Relaxed structures: CoCuAl2

In CoCuAl2, a fraction x of the Cu atoms was replaced by Ag. Every composition used one cell of 8 atoms with 2 of these sites, and the atoms and the lattice relaxed.

CoCuAl2 (Cmme), relaxed in LDA (VASP):
{"group": "Cmme", "cell": {"a": 4.932, "b": 7.759, "c": 4.939}, "sites": [["Al", "4b", 0.25, 0, 0.5], ["Al", "4g", 0, 0.25, 0.179], ["Co", "4g", 0, 0.25, 0.6769], ["Cu", "4a", 0.25, 0, 0]]}

CoCuAl2 (Cmme), relaxed in MS-B86bl (VASP):
{"group": "Cmme", "cell": {"a": 4.993, "b": 7.865, "c": 5.003}, "sites": [["Al", "4b", 0.25, 0, 0.5], ["Al", "4g", 0, 0.25, 0.1785], ["Co", "4g", 0, 0.25, 0.6765], ["Cu", "4a", 0.25, 0, 0]]}

CoCuAl2 (Cmme), relaxed in HSEsol (our DFT code):
{"group": "Cmme", "cell": {"a": 4.923, "b": 7.799, "c": 4.941}, "sites": [["Al", "4b", 0.25, 0, 0.5], ["Al", "4g", 0, 0.25, 0.1786], ["Co", "4g", 0, 0.25, 0.6731], ["Cu", "4a", 0.25, 0, 0]]}

CoCuAl2 (Cmme), relaxed in WC (SIESTA):
{"group": "Cmme", "cell": {"a": 4.982, "b": 7.849, "c": 4.999}, "sites": [["Al", "4b", 0.25, 0, 0.5], ["Al", "4g", 0, 0.25, 0.1817], ["Co", "4g", 0, 0.25, 0.679], ["Cu", "4a", 0.25, 0, 0]]}

Co2CuAgAl4 (C222), relaxed in PBEsol (our DFT code):
{"group": "C222", "cell": {"a": 5.076, "b": 7.953, "c": 5.102}, "sites": [["Ag", "2b", 0, 0.5, 0], ["Al", "2c", 0, 0.5, 0.5], ["Al", "2d", 0, 0, 0.5], ["Al", "4k", 0.25, 0.25, 0.8097], ["Co", "4k", 0.25, 0.25, 0.3277], ["Cu", "2a", 0, 0, 0]]}

Co2CuAgAl4 (C222), relaxed in LDA (VASP):
{"group": "C222", "cell": {"a": 5.033, "b": 7.888, "c": 5.056}, "sites": [["Ag", "2b", 0, 0.5, 0], ["Al", "2c", 0, 0.5, 0.5], ["Al", "2d", 0, 0, 0.5], ["Al", "4k", 0.25, 0.25, 0.8104], ["Co", "4k", 0.25, 0.25, 0.3278], ["Cu", "2a", 0, 0, 0]]}

Co2CuAgAl4 (C222), relaxed in r2SCAN+rVV10 (our DFT code):
{"group": "C222", "cell": {"a": 5.065, "b": 7.946, "c": 5.101}, "sites": [["Ag", "2b", 0, 0.5, 0], ["Al", "2c", 0, 0.5, 0.5], ["Al", "2d", 0, 0, 0.5], ["Al", "4k", 0.25, 0.25, 0.8088], ["Co", "4k", 0.25, 0.25, 0.3281], ["Cu", "2a", 0, 0, 0]]}

Co2CuAgAl4 (C222), relaxed in MS-B86bl (VASP):
{"group": "C222", "cell": {"a": 5.098, "b": 8.0, "c": 5.125}, "sites": [["Ag", "2b", 0, 0.5, 0], ["Al", "2c", 0, 0.5, 0.5], ["Al", "2d", 0, 0, 0.5], ["Al", "4k", 0.25, 0.25, 0.8113], ["Co", "4k", 0.25, 0.25, 0.3284], ["Cu", "2a", 0, 0, 0]]}

Co2CuAgAl4 (C222), relaxed in HSEsol (our DFT code):
{"group": "C222", "cell": {"a": 5.024, "b": 7.919, "c": 5.067}, "sites": [["Ag", "2b", 0, 0.5, 0], ["Al", "2c", 0, 0.5, 0.5], ["Al", "2d", 0, 0, 0.5], ["Al", "4k", 0.25, 0.25, 0.8093], ["Co", "4k", 0.25, 0.25, 0.3321], ["Cu", "2a", 0, 0, 0]]}

Co2CuAgAl4 (C222), relaxed in HSE06 (our DFT code):
{"group": "C222", "cell": {"a": 5.062, "b": 7.982, "c": 5.108}, "sites": [["Ag", "2b", 0, 0.5, 0], ["Al", "2c", 0, 0.5, 0.5], ["Al", "2d", 0, 0, 0.5], ["Al", "4k", 0.25, 0.25, 0.8084], ["Co", "4k", 0.25, 0.25, 0.3328], ["Cu", "2a", 0, 0, 0]]}

Co2CuAgAl4 (C222), relaxed in WC (SIESTA):
{"group": "C222", "cell": {"a": 5.091, "b": 7.978, "c": 5.119}, "sites": [["Ag", "2b", 0, 0.5, 0], ["Al", "2c", 0, 0.5, 0.5], ["Al", "2d", 0, 0, 0.5], ["Al", "4k", 0.25, 0.25, 0.808], ["Co", "4k", 0.25, 0.25, 0.3258], ["Cu", "2a", 0, 0, 0]]}

CoAgAl2 (Cmme), relaxed in PBEsol (our DFT code):
{"group": "Cmme", "cell": {"a": 5.209, "b": 8.017, "c": 5.221}, "sites": [["Ag", "4a", 0.25, 0, 0], ["Al", "4b", 0.25, 0, 0.5], ["Al", "4g", 0, 0.25, 0.2024], ["Co", "4g", 0, 0.25, 0.6674]]}

CoAgAl2 (Cmme), relaxed in r2SCAN+rVV10 (our DFT code):
{"group": "Cmme", "cell": {"a": 5.199, "b": 8.012, "c": 5.228}, "sites": [["Ag", "4a", 0.25, 0, 0], ["Al", "4b", 0.25, 0, 0.5], ["Al", "4g", 0, 0.25, 0.2041], ["Co", "4g", 0, 0.25, 0.6668]]}

CoAgAl2 (Cmme), relaxed in HSE06 (our DFT code):
{"group": "Cmme", "cell": {"a": 5.194, "b": 8.032, "c": 5.246}, "sites": [["Ag", "4a", 0.25, 0, 0], ["Al", "4b", 0.25, 0, 0.5], ["Al", "4g", 0, 0.25, 0.2056], ["Co", "4g", 0, 0.25, 0.6607]]}

CoAgAl2 (Cmme), relaxed in WC (SIESTA):
{"group": "Cmme", "cell": {"a": 5.232, "b": 8.036, "c": 5.244}, "sites": [["Ag", "4a", 0.25, 0, 0], ["Al", "4b", 0.25, 0, 0.5], ["Al", "4g", 0, 0.25, 0.2046], ["Co", "4g", 0, 0.25, 0.6694]]}
